Relaxed structures: PtSe2

One point defect at a time was put into strained PtSe2: Pt vacancy; Se-on-Pt antisite; Pt interstitial. The perfect cell has 27 atoms. Its lattice was held, and the atoms relaxed.

A neutral Pt vacancy in PtSe2 (P-3m1), under -1.5% of biaxial strain in the (0001) plane, 27-atom cell, relaxed in PBE+D3(BJ) (VASP):
{"group": "R-3m", "cell": {"a": 11.145, "c": 14.774}, "sites": [["Pt", "6c", 0, 0, 0.3352], ["Pt", "18f", 0, 0.3312, 0], ["Se", "18h", 0.1079, 0.5539, 0.0907], ["Se", "18h", 0.1103, 0.2207, 0.0883], ["Se", "18h", 0.111, 0.222, 0.7544]]}

A neutral Se-on-Pt antisite in PtSe2 (P-3m1), under -1.5% of biaxial strain in the (0001) plane, 27-atom cell, relaxed in PBE+D3(BJ) (VASP):
{"group": "R-3m", "cell": {"a": 11.145, "c": 14.774}, "sites": [["Pt", "6c", 0, 0, 0.3321], ["Pt", "18f", 0, 0.3334, 0], ["Se", "3a", 0, 0, 0], ["Se", "18h", 0.1017, 0.5509, 0.7608], ["Se", "18h", 0.111, 0.2219, 0.4221], ["Se", "18h", 0.111, 0.2221, 0.7558]]}

A neutral Pt interstitial in PtSe2 (P-3m1), under -1.5% of biaxial strain in the (0001) plane, 27-atom cell, relaxed in PBE+D3(BJ) (VASP):
{"group": "R-3m", "cell": {"a": 11.145, "c": 14.774}, "sites": [["Pt", "3a", 0, 0, 0], ["Pt", "3b", 0, 0, 0.5], ["Pt", "6c", 0, 0, 0.3171], ["Pt", "18f", 0, 0.3275, 0], ["Se", "18h", 0.1046, 0.5523, 0.0826], ["Se", "18h", 0.1047, 0.5524, 0.4274], ["Se", "18h", 0.1098, 0.2196, 0.0909]]}
